Relaxed structures: TaIrTe4

Biaxial strain was applied to TaIrTe4 in the (001) plane. Positive strain is tensile. Indices refer to the conventional cell of the ordered crystal (Pmn21). The atoms and the rest of the lattice relaxed, so that the only stress is the imposed one.

TaIrTe4 (Pmn21), -2% biaxial strain in the (001) plane, relaxed in r2SCAN+D3(BJ) (VASP):
{"group": "Pmn2_1", "cell": {"a": 3.707, "b": 12.299, "c": 13.689}, "sites": [["Ir", "2a", 0, 0.5381, 0.9996], ["Ir", "2a", 0, 0.7537, 0.4924], ["Ta", "2a", 0, 0.0558, 0.0048], ["Ta", "2a", 0, 0.2668, 0.4907], ["Te", "2a", 0, 0.0634, 0.3892], ["Te", "2a", 0, 0.194, 0.8564], ["Te", "2a", 0, 0.3487, 0.0949], ["Te", "2a", 0, 0.4098, 0.6357], ["Te", "2a", 0, 0.5633, 0.3967], ["Te", "2a", 0, 0.679, 0.85], ["Te", "2a", 0, 0.852, 0.1072], ["Te", "2a", 0, 0.8915, 0.6457]]}

TaIrTe4 (Pmn21), -2% biaxial strain in the (001) plane, relaxed in PBE+D3(BJ) (VASP):
{"group": "Pmn2_1", "cell": {"a": 3.686, "b": 12.203, "c": 13.187}, "sites": [["Ir", "2a", 0, 0.54, 0.0002], ["Ir", "2a", 0, 0.7554, 0.4907], ["Ta", "2a", 0, 0.0567, 0.0051], ["Ta", "2a", 0, 0.267, 0.4911], ["Te", "2a", 0, 0.0635, 0.3858], ["Te", "2a", 0, 0.194, 0.8475], ["Te", "2a", 0, 0.3482, 0.0985], ["Te", "2a", 0, 0.4112, 0.6439], ["Te", "2a", 0, 0.5629, 0.3918], ["Te", "2a", 0, 0.6795, 0.8426], ["Te", "2a", 0, 0.8526, 0.1125], ["Te", "2a", 0, 0.8909, 0.6534]]}

TaIrTe4 (Pmn21), -1% biaxial strain in the (001) plane, relaxed in r2SCAN+D3(BJ) (VASP):
{"group": "Pmn2_1", "cell": {"a": 3.745, "b": 12.424, "c": 13.572}, "sites": [["Ir", "2a", 0, 0.5372, 0.9995], ["Ir", "2a", 0, 0.7529, 0.4925], ["Ta", "2a", 0, 0.0552, 0.0046], ["Ta", "2a", 0, 0.267, 0.4906], ["Te", "2a", 0, 0.0639, 0.3899], ["Te", "2a", 0, 0.194, 0.8567], ["Te", "2a", 0, 0.3484, 0.0945], ["Te", "2a", 0, 0.4102, 0.6354], ["Te", "2a", 0, 0.5634, 0.397], ["Te", "2a", 0, 0.6785, 0.8498], ["Te", "2a", 0, 0.8516, 0.1069], ["Te", "2a", 0, 0.8916, 0.6455]]}

TaIrTe4 (Pmn21), -1% biaxial strain in the (001) plane, relaxed in PBE+D3(BJ) (VASP):
{"group": "Pmn2_1", "cell": {"a": 3.723, "b": 12.328, "c": 13.049}, "sites": [["Ir", "2a", 0, 0.5384, 0.0002], ["Ir", "2a", 0, 0.7555, 0.4907], ["Ta", "2a", 0, 0.0556, 0.0051], ["Ta", "2a", 0, 0.2686, 0.4909], ["Te", "2a", 0, 0.065, 0.387], ["Te", "2a", 0, 0.1931, 0.8473], ["Te", "2a", 0, 0.347, 0.098], ["Te", "2a", 0, 0.4122, 0.644], ["Te", "2a", 0, 0.5639, 0.3922], ["Te", "2a", 0, 0.6782, 0.8421], ["Te", "2a", 0, 0.8516, 0.1119], ["Te", "2a", 0, 0.8915, 0.6536]]}

TaIrTe4 (Pmn21), +1% biaxial strain in the (001) plane, relaxed in r2SCAN+D3(BJ) (VASP):
{"group": "Pmn2_1", "cell": {"a": 3.821, "b": 12.675, "c": 13.188}, "sites": [["Ir", "2a", 0, 0.5325, 0], ["Ir", "2a", 0, 0.754, 0.4919], ["Ta", "2a", 0, 0.0533, 0.0026], ["Ta", "2a", 0, 0.2714, 0.4926], ["Te", "2a", 0, 0.0659, 0.3918], ["Te", "2a", 0, 0.1929, 0.8539], ["Te", "2a", 0, 0.3443, 0.0946], ["Te", "2a", 0, 0.4151, 0.6378], ["Te", "2a", 0, 0.5655, 0.3967], ["Te", "2a", 0, 0.6763, 0.8496], ["Te", "2a", 0, 0.8475, 0.1056], ["Te", "2a", 0, 0.8951, 0.6458]]}

TaIrTe4 (Pmn21), +1% biaxial strain in the (001) plane, relaxed in PBE+D3(BJ) (VASP):
{"group": "Pmn2_1", "cell": {"a": 3.799, "b": 12.577, "c": 12.78}, "sites": [["Ir", "2a", 0, 0.535, 0.0001], ["Ir", "2a", 0, 0.7562, 0.4906], ["Ta", "2a", 0, 0.0544, 0.0049], ["Ta", "2a", 0, 0.2711, 0.4915], ["Te", "2a", 0, 0.066, 0.3889], ["Te", "2a", 0, 0.192, 0.8467], ["Te", "2a", 0, 0.3444, 0.0972], ["Te", "2a", 0, 0.415, 0.6443], ["Te", "2a", 0, 0.5655, 0.3925], ["Te", "2a", 0, 0.6767, 0.8419], ["Te", "2a", 0, 0.8491, 0.1104], ["Te", "2a", 0, 0.8934, 0.6542]]}

TaIrTe4 (Pmn21), +2% biaxial strain in the (001) plane, relaxed in r2SCAN+D3(BJ) (VASP):
{"group": "Pmn2_1", "cell": {"a": 3.858, "b": 12.801, "c": 13.083}, "sites": [["Ir", "2a", 0, 0.5311, 0.9999], ["Ir", "2a", 0, 0.7533, 0.4918], ["Ta", "2a", 0, 0.0529, 0.0015], ["Ta", "2a", 0, 0.2722, 0.4938], ["Te", "2a", 0, 0.0661, 0.393], ["Te", "2a", 0, 0.1933, 0.8537], ["Te", "2a", 0, 0.3436, 0.0944], ["Te", "2a", 0, 0.4169, 0.6378], ["Te", "2a", 0, 0.5658, 0.3966], ["Te", "2a", 0, 0.6764, 0.8505], ["Te", "2a", 0, 0.8462, 0.1052], ["Te", "2a", 0, 0.8957, 0.6449]]}

TaIrTe4 (Pmn21), +2% biaxial strain in the (001) plane, relaxed in PBE+D3(BJ) (VASP):
{"group": "Pmn2_1", "cell": {"a": 3.836, "b": 12.701, "c": 12.666}, "sites": [["Ir", "2a", 0, 0.5333, 0.9999], ["Ir", "2a", 0, 0.7561, 0.4907], ["Ta", "2a", 0, 0.0538, 0.0039], ["Ta", "2a", 0, 0.2723, 0.4922], ["Te", "2a", 0, 0.0665, 0.39], ["Te", "2a", 0, 0.1922, 0.8465], ["Te", "2a", 0, 0.3434, 0.097], ["Te", "2a", 0, 0.4169, 0.6443], ["Te", "2a", 0, 0.5661, 0.3926], ["Te", "2a", 0, 0.6767, 0.8425], ["Te", "2a", 0, 0.8475, 0.1099], ["Te", "2a", 0, 0.8948, 0.6535]]}

TaIrTe4 (Pmn21), +2% biaxial strain in the (001) plane, other dimensions held, relaxed in r2SCAN+D3(BJ) (VASP):
{"group": "Pmn2_1", "cell": {"a": 3.858, "b": 12.801, "c": 13.433}, "sites": [["Ir", "2a", 0, 0.5309, 0.0001], ["Ir", "2a", 0, 0.7532, 0.4922], ["Ta", "2a", 0, 0.0527, 0.001], ["Ta", "2a", 0, 0.2726, 0.4939], ["Te", "2a", 0, 0.0663, 0.3946], ["Te", "2a", 0, 0.1936, 0.8573], ["Te", "2a", 0, 0.3434, 0.0927], ["Te", "2a", 0, 0.4168, 0.6347], ["Te", "2a", 0, 0.5657, 0.3991], ["Te", "2a", 0, 0.676, 0.854], ["Te", "2a", 0, 0.8459, 0.1024], ["Te", "2a", 0, 0.8961, 0.6411]]}

TaIrTe4 (Pmn21), +2% biaxial strain in the (001) plane, other dimensions held, relaxed in PBE+D3(BJ) (VASP):
{"group": "Pmn2_1", "cell": {"a": 3.836, "b": 12.701, "c": 12.944}, "sites": [["Ir", "2a", 0, 0.5334, 0.0001], ["Ir", "2a", 0, 0.7558, 0.4911], ["Ta", "2a", 0, 0.0537, 0.0039], ["Ta", "2a", 0, 0.272, 0.4919], ["Te", "2a", 0, 0.0665, 0.3908], ["Te", "2a", 0, 0.1923, 0.8496], ["Te", "2a", 0, 0.3435, 0.0957], ["Te", "2a", 0, 0.416, 0.6415], ["Te", "2a", 0, 0.5659, 0.3946], ["Te", "2a", 0, 0.6761, 0.845], ["Te", "2a", 0, 0.8477, 0.108], ["Te", "2a", 0, 0.8946, 0.6508]]}
